Crystal record: Ba2In5Al2Ga (P-4m2)

Ba2In5Al2Ga was derived from Ba2In5Al3 (P-4m2) by replacing 33.3% of the Al by Ga in an ordered pattern.

Method
The geometry is from r2SCAN (VASP, 520 eV cutoff) under symmetry constraints. Single-point runs followed with LDA (VASP). Values from PBEsol (GPAW) and the machine-learned potential PET-OMAD-S follow a separate relaxation.

Computing times, on virtual CPUs of a shared Intel Xeon server
Method | k-points | One run
r2SCAN (VASP) | 7×7×3 | not given
r2SCAN (GPAW) | 7×7×3 | 9 min on 6 CPUs
PBEsol (GPAW) | 7×7×3 | 2.6 min on 2 CPUs
LDA (VASP) | 7×7×3 | not given
r2SCAN+D3(BJ) (VASP) | 7×7×3 | not given
TM (VASP) | 7×7×3 | not given
PET-OMAD-S | n/a | under 1 s on 1 CPU
One run is the wall time to compute the 10-atom cell from scratch, at fixed geometry with those k-points, plus any analysis of its bands, orbitals and charges, which differs between methods.

The density of states is a broadened average over interpolated bands, and can be 20% or more from the value at the Fermi level itself.

Structure
The crystal is tetragonal (P-4m2). Its primitive cell in POSCAR format:
Ba2In5Al2Ga
1.0
4.8418 0 0
0 4.8418 0
0 0 11.6849
Ga Al In Ba
1 2 5 2
Direct
0 0 0.5
0 0.5 0.6188
0.5 0 0.3812
0 0 0
0.5 0.5 0
0.5 0.5 0.5
0 0.5 0.8526
0.5 0 0.1474
0 0.5 0.2625
0.5 0 0.7375

Properties
Property | r2SCAN | PBEsol | PET-OMAD-S | LDA
Formation energy (eV/atom) | −0.440 | −0.366 | −0.347 | n/a
Volume per atom (Å³) | 27.39 | 26.46 | 26.59 | n/a
Bulk modulus (GPa) | n/a | n/a | 43 | n/a
Density of states within 0.4 eV of E_F (states/eV per atom) | 0.27 | 0.29 | n/a | 0.32

It has no band gap in r2SCAN.

Stability
At 0 K, PET-OMAD-S finds no imaginary vibration in a supercell of 40 atoms. Its r2SCAN energy of mixing from Ba2In5Al3 and Ba2In5Ga3 in the P-4m2 structure is −4 meV/atom.